Crystal record: Hg2Zn2TeSSe2 (P3m1)

Hg2Zn2TeSSe2 was derived from CdZnSSe (R3m; itself made from CdS by substitution) by replacing Cd by Hg, then making a 3 + 3 superlattice of S and Te (0001) planes (on the ordered crystal's own axes).

Method
The geometry is from PBEsol (VASP, 450 eV cutoff) under symmetry constraints. Values from the machine-learned potential SevenNet-l3i5 follow a separate relaxation.

Computing times, on virtual CPUs of a shared Intel Xeon (Granite Rapids) server
Method | k-points | One run
PBEsol (VASP) | 6×6×1 | 3.8 min on 6 CPUs
SevenNet-l3i5 | n/a | 1.2 s on 1 CPU
One run is the wall time to compute the 24-atom cell from scratch, at fixed geometry with those k-points, plus any analysis of its bands, orbitals and charges, which differs between methods.

The formation energy's elemental references include the S8 molecule.

Structure
The crystal is trigonal (P3m1). Its primitive cell in POSCAR format:
Hg2Zn2TeSSe2
1.0
4.173 0 0
-2.0865 3.6139 0
0 0 41.4272
Te S Zn Se Hg
3 3 6 6 6
Direct
0 0 0.049
0.3333 0.6667 0.4003
0.6667 0.3333 0.2246
0 0 0.5684
0.3333 0.6667 0.8838
0.6667 0.3333 0.7262
0 0 0.9852
0 0 0.5128
0.3333 0.6667 0.3369
0.3333 0.6667 0.8278
0.6667 0.3333 0.1612
0.6667 0.3333 0.6704
0.3333 0.6667 0.1443
0.3333 0.6667 0.6532
0.6667 0.3333 0.4954
0.6667 0.3333 0.9686
0 0 0.3199
0 0 0.8109
0.3333 0.6667 0.0812
0.3333 0.6667 0.5895
0.6667 0.3333 0.4327
0.6667 0.3333 0.904
0 0 0.2569
0 0 0.7468

Properties
Property | Method and value
Formation energy (eV/atom) | PBEsol gives −0.351, SevenNet-l3i5 gives −0.373
Volume per atom (Å³) | PBEsol gives 26.03, SevenNet-l3i5 gives 27.59
Bulk modulus (GPa) | SevenNet-l3i5 gives 45

It has no band gap in PBEsol. The force field Stillinger-Weber disagrees on the bulk modulus, giving 67 GPa.

Stability
At 0 K, SevenNet-l3i5 finds no imaginary vibration at the zone centre.